MoWIrPt5 (Amm2)

This crystal was modelled from MoIr3 (P63/mmc) by replacing 83.3% of the Ir by Pt in an ordered pattern, then making a 1 + 1 superlattice of Mo and W (100) planes ({0001} on the underlying hexagonal axes).

How was it computed?
We optimised the atoms and lattice with plane-wave r2SCAN in VASP, keeping the symmetry. For comparison we relaxed it with PBEsol (VASP) and the machine-learned potential PET-OMat-S.

Computing times, on virtual CPUs of a shared Intel Xeon server
Method | k-points | One run
r2SCAN (VASP) | 9×8×8 | not given
r2SCAN (GPAW) | 9×8×8 | 5 min on 8 CPUs
PBEsol (VASP) | 9×8×8 | not given
TASK (VASP) | 9×8×8 | not given
PET-OMat-S | n/a | under 1 s on 1 CPU
One run is the wall time to compute the 8-atom cell from scratch, at fixed geometry with those k-points, plus any analysis of its bands, orbitals and charges, which differs between methods.

The density of states is a broadened average over interpolated bands, and can be 20% or more from the value at the Fermi level itself.

Where are the atoms?
The crystal is orthorhombic (Amm2). Its primitive cell in POSCAR format:
MoWIrPt5
1.0
0 0 -4.591
2.7337 -4.7726 0
-5.5413 -0.0047 0
W Mo Pt Ir
1 1 5 1
Direct
0.25 0.6703 0.3407
0.75 0.3315 0.663
0.25 0.1732 0.8336
0.75 0.8279 0.1665
0.25 0.1728 0.3455
0.25 0.6604 0.8336
0.75 0.3386 0.1665
0.75 0.8253 0.6506

What does the calculation predict?
Formation energy (eV/atom): r2SCAN gives −0.227, PBEsol gives −0.242, PET-OMat-S gives −0.223
Volume per atom (Å³): r2SCAN gives 15.18, PBEsol gives 14.92, PET-OMat-S gives 15.41
Bulk modulus (GPa): PET-OMat-S gives 272
Density of states within 0.4 eV of E_F (states/eV per atom): r2SCAN gives 0.74, PBEsol gives 0.81

It has no band gap in r2SCAN, and the states at the Fermi level are mainly Pt d and Mo d.

What is known of its stability?
At 0 K, PET-OMat-S finds no imaginary vibration in a supercell of 64 atoms.